Relaxed structures: LiBaLaTeO6

In LiBaLaTeO6, every Li atom was replaced by Na or Ag. Each began in the structure of LiBaLaTeO6, and the atoms and the lattice relaxed within its symmetry.

LiBaLaTeO6 (F-43m), unstable to distortion according to a learned potential, relaxed in r2SCAN+D4 (VASP):
{"group": "F-43m", "cell": {"a": 7.969}, "sites": [["Ba", "4c", 0.25, 0.25, 0.25], ["La", "4d", 0.25, 0.25, 0.75], ["Li", "4a", 0, 0, 0], ["O", "24f", 0, 0, 0.2598], ["Te", "4b", 0, 0, 0.5]]}

NaBaLaTeO6 (F-43m), unstable to distortion according to a learned potential, relaxed in PBE (our DFT code):
{"group": "F-43m", "cell": {"a": 8.262}, "sites": [["Ba", "4c", 0.25, 0.25, 0.25], ["La", "4d", 0.25, 0.25, 0.75], ["Na", "4a", 0, 0, 0], ["O", "24f", 0, 0, 0.266], ["Te", "4b", 0, 0, 0.5]]}

NaBaLaTeO6 (F-43m), unstable to distortion according to a learned potential, relaxed in r2SCAN+D4 (VASP):
{"group": "F-43m", "cell": {"a": 8.146}, "sites": [["Ba", "4c", 0.25, 0.25, 0.25], ["La", "4d", 0.25, 0.25, 0.75], ["Na", "4a", 0, 0, 0], ["O", "24f", 0, 0, 0.266], ["Te", "4b", 0, 0, 0.5]]}

AgBaLaTeO6 (F-43m), unstable to distortion according to a learned potential, relaxed in PBE (our DFT code):
{"group": "F-43m", "cell": {"a": 8.44}, "sites": [["Ag", "4a", 0, 0, 0], ["Ba", "4c", 0.25, 0.25, 0.25], ["La", "4d", 0.25, 0.25, 0.75], ["O", "24f", 0, 0, 0.2694], ["Te", "4b", 0, 0, 0.5]]}

AgBaLaTeO6 (F-43m), unstable to distortion according to a learned potential, relaxed in r2SCAN+D4 (VASP):
{"group": "F-43m", "cell": {"a": 8.333}, "sites": [["Ag", "4a", 0, 0, 0], ["Ba", "4c", 0.25, 0.25, 0.25], ["La", "4d", 0.25, 0.25, 0.75], ["O", "24f", 0, 0, 0.2704], ["Te", "4b", 0, 0, 0.5]]}
